Relaxed structures: HfTa2V3C6

One point defect at a time was put into HfTa2V3C6: V vacancy (site 1 of 3); Ta vacancy (site 1 of 2). The perfect cell has 48 atoms. Its lattice was held, and the atoms relaxed.

HfTa2V3C6 (P4mm), relaxed in r2SCAN:
{"group": "P4mm", "cell": {"a": 3.095, "c": 12.99}, "sites": [["C", "1a", 0, 0, 0.1655], ["C", "1a", 0, 0, 0.4948], ["C", "1a", 0, 0, 0.8425], ["C", "1b", 0.5, 0.5, 0.0096], ["C", "1b", 0.5, 0.5, 0.3195], ["C", "1b", 0.5, 0.5, 0.6698], ["Hf", "1b", 0.5, 0.5, 0.4893], ["Ta", "1a", 0, 0, 0.6672], ["Ta", "1b", 0.5, 0.5, 0.8463], ["V", "1a", 0, 0, 0.0117], ["V", "1a", 0, 0, 0.3186], ["V", "1b", 0.5, 0.5, 0.1651]]}

HfTa2V3C6 (P4mm), relaxed in PBEsol:
{"group": "P4mm", "cell": {"a": 3.076, "c": 12.898}, "sites": [["C", "1a", 0, 0, 0.1657], ["C", "1a", 0, 0, 0.4935], ["C", "1a", 0, 0, 0.8427], ["C", "1b", 0.5, 0.5, 0.0097], ["C", "1b", 0.5, 0.5, 0.32], ["C", "1b", 0.5, 0.5, 0.6695], ["Hf", "1b", 0.5, 0.5, 0.4902], ["Ta", "1a", 0, 0, 0.6673], ["Ta", "1b", 0.5, 0.5, 0.845], ["V", "1a", 0, 0, 0.0106], ["V", "1a", 0, 0, 0.3206], ["V", "1b", 0.5, 0.5, 0.1653]]}

A neutral V vacancy (site 1 of 3) in HfTa2V3C6 (P4mm), 48-atom cell, relaxed in r2SCAN:
{"group": "I4mm", "cell": {"a": 6.19, "c": 25.98}, "sites": [["C", "2a", 0, 0, 0.0816], ["C", "2a", 0, 0, 0.2523], ["C", "2a", 0, 0, 0.4166], ["C", "2a", 0, 0, 0.5796], ["C", "2a", 0, 0, 0.7526], ["C", "2a", 0, 0, 0.9201], ["C", "4b", 0, 0.5, 0.0782], ["C", "4b", 0, 0.5, 0.2511], ["C", "4b", 0, 0.5, 0.4177], ["C", "8c", 0.2402, 0.2402, 0.4948], ["C", "8c", 0.2495, 0.2495, 0.3412], ["C", "8c", 0.2499, 0.2499, 0.6649], ["Hf", "8c", 0.2495, 0.2495, 0.2561], ["Ta", "2a", 0, 0, 0.1674], ["Ta", "2a", 0, 0, 0.6677], ["Ta", "4b", 0, 0.5, 0.1664], ["Ta", "8c", 0.2486, 0.2486, 0.0743], ["V", "2a", 0, 0, 0.3427], ["V", "2a", 0, 0, 0.489], ["V", "2a", 0, 0, 0.8367], ["V", "4b", 0, 0.5, 0.3428], ["V", "4b", 0, 0.5, 0.4942], ["V", "8c", 0.2293, 0.2293, 0.9183]]}

A neutral V vacancy (site 1 of 3) in HfTa2V3C6 (P4mm), 48-atom cell, relaxed in PBEsol:
{"group": "I4mm", "cell": {"a": 6.152, "c": 25.797}, "sites": [["C", "2a", 0, 0, 0.0811], ["C", "2a", 0, 0, 0.2531], ["C", "2a", 0, 0, 0.4168], ["C", "2a", 0, 0, 0.579], ["C", "2a", 0, 0, 0.7531], ["C", "2a", 0, 0, 0.9201], ["C", "4b", 0, 0.5, 0.0782], ["C", "4b", 0, 0.5, 0.2523], ["C", "4b", 0, 0.5, 0.4176], ["C", "8c", 0.2414, 0.2414, 0.4948], ["C", "8c", 0.2495, 0.2495, 0.3408], ["C", "8c", 0.25, 0.25, 0.6649], ["Hf", "8c", 0.2496, 0.2496, 0.2555], ["Ta", "2a", 0, 0, 0.1674], ["Ta", "2a", 0, 0, 0.6671], ["Ta", "4b", 0, 0.5, 0.1662], ["Ta", "8c", 0.2486, 0.2486, 0.0754], ["V", "2a", 0, 0, 0.3418], ["V", "2a", 0, 0, 0.4903], ["V", "2a", 0, 0, 0.8366], ["V", "4b", 0, 0.5, 0.3413], ["V", "4b", 0, 0.5, 0.4946], ["V", "8c", 0.2314, 0.2314, 0.9182]]}

A neutral Ta vacancy (site 1 of 2) in HfTa2V3C6 (P4mm), 48-atom cell, relaxed in r2SCAN:
{"group": "I4mm", "cell": {"a": 6.19, "c": 25.98}, "sites": [["C", "2a", 0, 0, 0.0908], ["C", "2a", 0, 0, 0.2483], ["C", "2a", 0, 0, 0.4161], ["C", "2a", 0, 0, 0.5901], ["C", "2a", 0, 0, 0.7446], ["C", "2a", 0, 0, 0.9142], ["C", "4b", 0, 0.5, 0.0905], ["C", "4b", 0, 0.5, 0.2457], ["C", "4b", 0, 0.5, 0.4139], ["C", "8c", 0.2475, 0.2475, 0.8288], ["C", "8c", 0.2491, 0.2491, 0.1684], ["C", "8c", 0.25, 0.25, 0.0021], ["Hf", "2a", 0, 0, 0.0058], ["Hf", "2a", 0, 0, 0.5048], ["Hf", "4b", 0, 0.5, 0.0049], ["Ta", "2a", 0, 0, 0.8225], ["Ta", "4b", 0, 0.5, 0.3268], ["Ta", "8c", 0.2476, 0.2476, 0.4125], ["V", "2a", 0, 0, 0.1652], ["V", "2a", 0, 0, 0.6699], ["V", "4b", 0, 0.5, 0.1688], ["V", "8c", 0.231, 0.231, 0.2461], ["V", "8c", 0.2408, 0.2408, 0.5919]]}

A neutral Ta vacancy (site 1 of 2) in HfTa2V3C6 (P4mm), 48-atom cell, relaxed in PBEsol:
{"group": "I4mm", "cell": {"a": 6.152, "c": 25.797}, "sites": [["C", "2a", 0, 0, 0.0904], ["C", "2a", 0, 0, 0.2487], ["C", "2a", 0, 0, 0.4158], ["C", "2a", 0, 0, 0.5899], ["C", "2a", 0, 0, 0.7448], ["C", "2a", 0, 0, 0.9142], ["C", "4b", 0, 0.5, 0.0902], ["C", "4b", 0, 0.5, 0.2456], ["C", "4b", 0, 0.5, 0.4143], ["C", "8c", 0.2493, 0.2493, 0.1682], ["C", "8c", 0.2493, 0.2493, 0.8286], ["C", "8c", 0.25, 0.25, 0.5027], ["Hf", "2a", 0, 0, 0.0053], ["Hf", "2a", 0, 0, 0.5048], ["Hf", "4b", 0, 0.5, 0.0045], ["Ta", "2a", 0, 0, 0.8237], ["Ta", "4b", 0, 0.5, 0.3273], ["Ta", "8c", 0.2477, 0.2477, 0.4131], ["V", "2a", 0, 0, 0.1656], ["V", "2a", 0, 0, 0.6695], ["V", "4b", 0, 0.5, 0.1684], ["V", "8c", 0.2326, 0.2326, 0.2464], ["V", "8c", 0.2422, 0.2422, 0.5908]]}
